Computed properties of ZrVSiGe (Pmm2)

This crystal was derived from ZrTiSiGe (Pmm2; itself made from TiSi by substitution) by replacing Ti by V.

Structure relaxed by LDA in the program GPAW. Relaxed separately: the machine-learned potential PET-MAD-S 1.6.

Computing times, on virtual CPUs of a shared server
Method | k-points | One run
LDA (GPAW) | 9×5×7 | 2.9 min on 2 CPUs
PET-MAD-S 1.6 | n/a | under 1 s on 1 CPU
One run is the wall time to compute the 8-atom cell from scratch, at fixed geometry with those k-points, plus any analysis of its bands, orbitals and charges, which differs between methods.

A machine-learned potential finds that this structure, once disturbed, distorts and gains at least 79 meV per atom. The density of states is a broadened average over interpolated bands, and can be 20% or more from the value at the Fermi level itself.

{"space_group": "Pmm2 (No. 25)", "abc_angstrom": [3.584, 7.245, 4.803], "angles": [90, 90, 90], "sites": [["Si", "2g", 0, 0.2345, 0.6127], ["V", "1b", 0, 0.5, 0.9616], ["V", "1c", 0.5, 0, 0.6276], ["Ge", "2h", 0.5, 0.2632, 0.9938], ["Zr", "1d", 0.5, 0.5, 0.4636], ["Zr", "1a", 0, 0, 0.1403]]}

Property | Method and value
Formation energy (eV/atom) | LDA gives −0.457, PET-MAD-S 1.6 gives −0.380
Volume per atom (Å³) | LDA gives 15.59, PET-MAD-S 1.6 gives 16.32
Density of states at E_F (states/eV per atom) | LDA gives 0.56

It has no band gap in LDA, and the states at the Fermi level are mainly V d.

At 0 K, PET-MAD-S 1.6 finds it unstable against strain.